Crystal record: Hg2Mg2STe3 (Pmmm)

This crystal was modelled from Pb2Sn2STe3 (Pmmm; itself made from PbSnTe2 by substitution) by replacing Pb by Hg, then replacing Sn by Mg.

Structure relaxed by r2SCAN in the program VASP. Relaxed separately: PBEsol (GPAW), the machine-learned potential MACE-MPA-0 and GAM (VASP).

Computing times, on virtual CPUs of a shared Intel Xeon server
Method | k-points | One run
r2SCAN (VASP) | 10×7×5 | not given
PBEsol (GPAW) | 10×7×5 | 2.6 min on 6 CPUs
GAM (VASP) | 10×7×5 | not given
HSE06 (VASP) | 8×6×4 | not given
MACE-MPA-0 | n/a | under 1 s on 1 CPU
One run is the wall time to compute the 8-atom cell from scratch, at fixed geometry with those k-points, plus any analysis of its bands, orbitals and charges, which differs between methods. HSE06 (VASP) takes its exact exchange from every second k-point along each axis.

A machine-learned potential finds that this structure, once disturbed, distorts and gains at least 17 meV per atom. The formation energy's elemental references include the S8 molecule. GAM is a nonseparable gradient functional of the Minnesota family, made for molecules, including those with transition metals. The density of states is a broadened average over interpolated bands, and can be 20% or more from the value at the Fermi level itself.

data_Hg2Mg2STe3
_symmetry_space_group_name_H-M 'Pmmm'
_symmetry_Int_Tables_number 47
_cell_length_a 4.079
_cell_length_b 6.03
_cell_length_c 8.362
_cell_angle_alpha 90
_cell_angle_beta 90
_cell_angle_gamma 90
loop_
_atom_site_label
_atom_site_fract_x
_atom_site_fract_y
_atom_site_fract_z
S1 0 0.5 0.5
Mg1 0.5 0.5 0.2889
Te1 0 0.5 0
Te2 0.5 0 0.259
Hg1 0 0 0
Hg2 0 0 0.5

Formation energy (eV/atom): r2SCAN gives −0.560, PBEsol gives −0.508, MACE-MPA-0 gives −0.465, GAM gives −0.069
Volume per atom (Å³): r2SCAN gives 25.71, PBEsol gives 24.90, MACE-MPA-0 gives 26.82, GAM gives 28.31
Density of states at E_F (states/eV per atom): r2SCAN gives 0.24, PBEsol gives 0.25, GAM gives 0.32

It has no band gap in r2SCAN, and the states at the Fermi level are mainly Te p. It has none in HSE06 either.

At 0 K, MACE-MPA-0 finds it unstable, with imaginary vibration at the zone centre (down to 56i cm⁻¹).